MnPt5 (Cmmm)

The starting structure is a calculated one from the Alexandria database (agm002345588).

How was it computed?
VASP relaxed the cell in PBEsol, with PBE PAW potentials (Mn_pv, Pt), a 500 eV cutoff, Gaussian smearing of 0.1 eV. That geometry also served for mBEEF (VASP). A copy was also relaxed with the machine-learned potential MACE-MPA-0.

Computing times, on virtual CPUs of a shared Intel Xeon server
Method | k-points | One run
PBEsol (VASP) | 11×11×10 | not given
mBEEF (VASP) | 11×11×10 | not given
r2SCAN (GPAW) | 11×11×10 | 16 min on 8 CPUs
MACE-MPA-0 | n/a | under 1 s on 1 CPU
PBEsol+DMFT (w2dynamics) | 10×10×10 | not given
One run is the wall time to compute the 6-atom cell from scratch, at fixed geometry with those k-points, plus any analysis of its bands, orbitals and charges, which differs between methods. DMFT's k-points and times are for primitive cells, which can have fewer atoms, and one run covers its bands and all the iterations of its loop.

The formation energy's elemental references include antiferromagnetic fcc Mn. The anisotropy is the energy with the spins across an axis, as a mean over such directions, less that with them along it. Here that axis is the orthorhombic axis of 11.67 Å. It is the spin-orbit part alone, with no dipolar or shape energy, for a perfectly ordered crystal at 0 K, from the magnetic force theorem on a finer k-mesh than the one listed (in the first method, 18×18×17). In tests on 17 metals, PBEsol gave the measured sign for 16, but came within a factor of two for only 10. mBEEF is a meta-GGA that was fitted to molecules, solids and adsorption together. The spins were started parallel, and another order may lie lower.

Where are the atoms?
Orthorhombic, Cmmm (No. 65), with a = 3.876 Å, b = 11.674 Å, c = 3.895 Å
Mn 2a (0, 0, 0)
Pt 2c (0, 1/2, 1/2), 4i (0, 0.3396, 0), 4j (0, 0.1660, 1/2)

What is known of its stability?
At 0 K, MACE-MPA-0 finds no imaginary vibration in a supercell of 48 atoms.

What does the calculation predict?
Property | Method and value
Formation energy (eV/atom) | PBEsol gives −0.218, MACE-MPA-0 gives −0.258
Spin moment per atom (μB) | PBEsol gives 0.75, mBEEF gives 0.80
Volume per atom (Å³) | PBEsol gives 14.69, MACE-MPA-0 gives 15.35
Magnetocrystalline anisotropy (positive for an easy axis), in meV/atom | PBEsol gives −0.067

It has no band gap in PBEsol, and the states at the Fermi level are mainly Pt d. In GPAW, PBEsol gives a magnetocrystalline anisotropy (positive for an easy axis) of −0.013 meV/atom. Dynamical mean-field theory (PBEsol+DMFT in w2dynamics; U = 6 eV and J = 0.76 eV on Mn d) describes the paramagnet at 600 K. Such results depend on U and J. The paramagnet is a metal whose carriers scatter off the localised d electrons of Mn, so no mass enhancement is given. It has unscreened d moments of up to 3.9 μB.